Relaxed structures: Cu2HgSiS4

In Cu2HgSiS4, one S atom in 16 (site 1 of 3) was replaced by C or Sn. All runs used one cell of 32 atoms, in which the atoms and the lattice relaxed.

C substituting for S (site 1 of 3) in Cu2HgSiS4 (Pmn21), 1 in 16, relaxed in r2SCAN:
32
Lattice="0 -6.4457 6.2793 0 6.4623 6.2963 -7.4153 0.0083 6.2878" pbc="T T T"
S 0 1.906 2.096
Hg 0 -2.243 3.126
Cu -1.856 1.101 3.177
S -3.909 -1.814 5.29
S -1.663 1.029 5.445
S 0 -2.28 5.688
C 0 3.925 5.747
Si 0 2.172 6.234
Si 0 -4.347 6.272
Cu -1.932 -1.133 6.29
Hg -3.664 2.283 6.406
S 0 1.902 8.383
S -5.34 -1 8.58
S -1.967 -1.038 8.575
S -2.076 5.454 8.588
S -3.708 -4.103 8.914
S -3.707 2.351 8.923
Si -3.66 -2.006 9.415
Cu -1.846 1.095 9.443
Si -3.755 4.448 9.423
Cu -5.56 1.11 9.465
Hg 0 -2.328 9.862
S -3.506 -1.806 11.577
S -5.736 -5.383 11.725
S -5.752 1.037 11.733
S -1.679 1.071 11.734
Cu -1.288 -1.136 12.279
Cu -6.127 5.318 12.288
Cu -5.484 -1.124 12.577
Hg -3.751 2.292 12.694
S -5.448 -1.03 14.863
Cu -5.569 1.104 15.731

C substituting for S (site 1 of 3) in Cu2HgSiS4 (Pmn21), 1 in 16, relaxed in PBEsol:
32
Lattice="0 -6.4055 6.2231 0 6.408 6.2256 -7.3447 0.0012 6.2243" pbc="T T T"
S 0 1.914 2.102
Hg 0 -2.249 3.105
Cu -1.833 1.08 3.13
S -3.863 -1.795 5.254
S -1.66 1 5.376
S 0 -2.243 5.629
C 0 3.916 5.703
Si 0 -4.321 6.214
Cu -1.906 -1.123 6.227
Si 0 2.157 6.168
Hg -3.638 2.28 6.307
S 0 1.862 8.321
S -5.312 -0.996 8.456
S -1.931 -1.037 8.484
S -2.033 5.411 8.458
S -3.674 -4.116 8.807
S -3.671 2.291 8.809
Si -3.633 -2.015 9.312
Cu -1.837 1.066 9.347
Si -3.712 4.392 9.313
Cu -5.512 1.081 9.354
Hg 0 -2.28 9.786
S -3.481 -1.794 11.479
S -5.668 -5.376 11.607
S -5.685 1.001 11.6
S -1.677 1.031 11.608
Cu -1.307 -1.136 12.233
Cu -6.038 5.271 12.235
Cu -5.439 -1.122 12.452
Hg -3.707 2.281 12.531
S -5.413 -1.036 14.708
Cu -5.508 1.067 15.571

C substituting for S (site 1 of 3) in Cu2HgSiS4 (Pmn21), 1 in 16, relaxed in HSE06:
32
Lattice="0 -6.491 6.317 0 6.5225 6.3495 -7.4276 0.0158 6.3333" pbc="T T T"
S 0 1.91 2.097
Hg 0 -2.241 3.156
Cu -1.873 1.105 3.224
S -3.977 -1.861 5.33
S -1.671 1.081 5.519
S 0 -2.308 5.722
C 0 3.951 5.68
Si 0 -4.362 6.314
Cu -1.958 -1.13 6.349
Si 0 2.199 6.285
Hg -3.669 2.307 6.487
S 0 1.993 8.425
S -5.336 -1.018 8.706
S -1.963 -1.049 8.662
S -2.092 5.489 8.722
S -3.711 -4.098 8.969
S -3.717 2.408 8.986
Si -3.649 -2.022 9.497
Cu -1.834 1.114 9.522
Si -3.779 4.484 9.513
Cu -5.555 1.121 9.557
Hg 0 -2.41 9.815
S -3.451 -1.845 11.663
S -5.745 -5.388 11.828
S -1.683 1.119 11.844
S -5.757 1.097 11.852
Cu -1.249 -1.121 12.25
Cu -6.179 5.386 12.266
Cu -5.469 -1.114 12.682
Hg -3.759 2.323 12.82
S -5.464 -1.033 14.995
Cu -5.594 1.13 15.855

Sn substituting for S (site 1 of 3) in Cu2HgSiS4 (Pmn21), 1 in 16, relaxed in r2SCAN:
32
Lattice="0 -6.617 6.3731 0 6.5427 6.2966 -7.5851 -0.0371 6.3348" pbc="T T T"
S 0 1.832 2.036
Hg 0 -2.525 3.184
Cu -1.898 1.123 3.165
S -3.886 -2.006 5.286
S -1.692 0.898 5.45
S 0 -2.413 5.751
Sn 0 4.547 5.931
Si 0 -4.5 6.314
Cu -1.948 -1.253 6.282
Si 0 1.97 6.311
Hg -3.659 2.232 6.39
Cu -5.361 -0.793 6.505
S 0 1.681 8.484
S -2.13 -1.099 8.562
S -5.496 -1.123 8.749
S -2.089 5.457 8.711
S -3.811 2.322 8.917
S -3.774 -4.258 8.956
Si -3.732 -2.146 9.446
Si -3.853 4.434 9.407
Cu -1.956 1.018 9.468
Cu -5.687 1.086 9.5
Hg 0 -2.466 9.696
S -3.699 -2.043 11.62
S -1.741 1.097 11.747
S -5.844 -5.483 11.785
S -5.893 0.861 11.785
Cu -5.637 -1.29 12.617
Hg -3.927 2.195 12.725
Cu -2.225 -0.83 12.84
S -5.455 -1.137 14.897
Cu -5.629 0.98 15.803

Sn substituting for S (site 1 of 3) in Cu2HgSiS4 (Pmn21), 1 in 16, relaxed in PBEsol:
32
Lattice="0 -6.5672 6.3192 0 6.4891 6.2388 -7.515 -0.039 6.279" pbc="T T T"
S 0 1.818 2.046
Hg 0 -2.496 3.13
Cu -1.882 1.112 3.137
S -3.841 -2.003 5.265
S -1.684 0.874 5.392
S 0 -2.373 5.681
Sn 0 4.561 5.9
Cu -1.924 -1.242 6.229
Si 0 1.978 6.244
Si 0 -4.461 6.26
Hg -3.621 2.206 6.328
Cu -5.273 -0.769 6.454
S 0 1.665 8.425
S -2.076 -1.094 8.485
S -2.067 5.429 8.627
S -5.448 -1.099 8.667
S -3.773 2.267 8.835
S -3.742 -4.261 8.875
Si -3.825 4.384 9.323
Si -3.69 -2.144 9.364
Cu -1.936 1 9.377
Cu -5.633 1.073 9.416
Hg 0 -2.453 9.615
S -3.674 -2.042 11.544
S -1.74 1.073 11.631
S -5.775 -5.455 11.671
S -5.831 0.835 11.671
Cu -5.591 -1.281 12.508
Hg -3.894 2.167 12.607
Cu -2.242 -0.808 12.733
S -5.439 -1.133 14.764
Cu -5.578 0.961 15.656

Sn substituting for S (site 1 of 3) in Cu2HgSiS4 (Pmn21), 1 in 16, relaxed in HSE06:
32
Lattice="0 -6.7044 6.4069 0 6.6237 6.3243 -7.5713 -0.0404 6.3656" pbc="T T T"
S 0 1.905 2.032
Hg 0 -2.572 3.182
Cu -1.891 1.146 3.188
S -3.944 -2.067 5.302
S -1.702 0.921 5.512
S 0 -2.483 5.745
Sn 0 4.547 5.901
Si 0 -4.55 6.342
Cu -1.971 -1.287 6.301
Si 0 1.978 6.341
Hg -3.676 2.273 6.403
Cu -5.359 -0.783 6.581
S 0 1.734 8.511
S -2.131 -1.132 8.611
S -5.494 -1.167 8.838
S -2.077 5.497 8.796
S -3.802 2.388 8.929
S -3.77 -4.276 8.971
Si -3.722 -2.186 9.497
Cu -1.956 1.016 9.512
Si -3.85 4.478 9.456
Cu -5.68 1.106 9.554
Hg 0 -2.479 9.683
S -3.628 -2.107 11.667
S -1.736 1.114 11.828
S -5.835 -5.55 11.869
S -5.869 0.881 11.878
Cu -5.6 -1.328 12.666
Hg -3.895 2.233 12.768
Cu -2.212 -0.823 12.946
S -5.44 -1.173 14.976
Cu -5.615 0.976 15.878
